Orthorhombic TiFeGe from first principles

The starting structure is Materials Project mp-1208403.

VASP relaxed the atoms and the lattice in PBE, with PBE PAW potentials (Ti_pv, Fe_pv, Ge_d), a 520 eV cutoff, Gaussian smearing of 0.1 eV and 5×5×5 k-points along the computed cell's own vectors. The spins are collinear and spin–orbit coupling is left out, so no moment has an orbital part. An atom's moment is the part within a sphere round it, so the atoms' moments needn't add up to the cell's. In a test, such moments on V to Ni lay typically 0.2 to 0.4 μB from measured ordered moments. In a test, a search of spin orders like the one below ended with antiparallel spins for three in four known antiferromagnets, and with parallel ones for seven in eight ferromagnets.

Computing times, on virtual CPUs of a shared Intel Xeon server
Method | k-points | Work | Runs | Total CPU time
PBE (VASP) | 5×5×5 | 1 cell of 18 atoms, relaxed | 4 | 7.4 h
A total includes any relaxation, mostly from another method's geometry, and further runs for band edges, spin states, other properties or references, whose cells and meshes can differ.

The PBE formation energy is against the pure elements, each relaxed by the same method, and has no fitted corrections. In a test on known compounds, such values lay typically 0.05 eV per atom from measured enthalpies, and over 0.18 in one case of ten. It doesn't show whether the crystal is stable against other compounds.

The crystal is orthorhombic (Ima2). Its 18-atom cell in extended XYZ format, in Å:
18
Lattice="-3.5437 5.4704 3.195 3.5437 -5.4704 3.195 3.5437 5.4704 -3.195" pbc="T T T"
Ti 1.772 2.507 0.073
Ti 1.772 2.963 3.268
Ti 1.772 5.451 1.043
Ti 1.772 0.019 4.238
Ti -1.772 3.338 3.524
Ti 5.316 2.132 0.329
Fe 0 0 0.014
Fe 3.544 0 0.014
Fe 3.82 1.346 2.38
Fe 3.268 -1.346 2.38
Fe 3.82 4.125 -0.815
Fe -0.276 1.346 2.38
Ge 1.772 0.375 1.63
Ge 1.772 5.095 -1.565
Ge 3.597 3.64 1.571
Ge -0.053 1.83 4.766
Ge 0.053 7.301 1.571
Ge -0.053 3.64 1.571

Spin moments in μB, in the same order of atoms:
PBE: 0.00 0.00 0.00 0.00 0.02 0.02 1.31 1.31 −0.49 −0.49 −0.49 −0.49 0.00 0.00 0.00 0.00 0.00 0.00

Property | Method and value
Net spin moment of the 18-atom cell | PBE gives 0.64 μB
Formation energy | PBE gives −0.539 eV/atom
Volume | PBE gives 13.76 Å³ per atom

In PBE the state given has antiparallel spins that don't cancel, and no gap or one of under 0.1 eV. Its spins started with sizes of 3 μB on Fe. The crystal was first relaxed from a start with parallel spins, and two other patterns of signs were then tried at that geometry. The first state is the one given. The nearest other had antiparallel spins that cancel, and lay 24 meV per atom of Fe above it. An order that wasn't tried may lie lower. The relaxation kept the symmetry of the atoms and their starting spins. Any distortions of under 0.02 Å were then averaged out.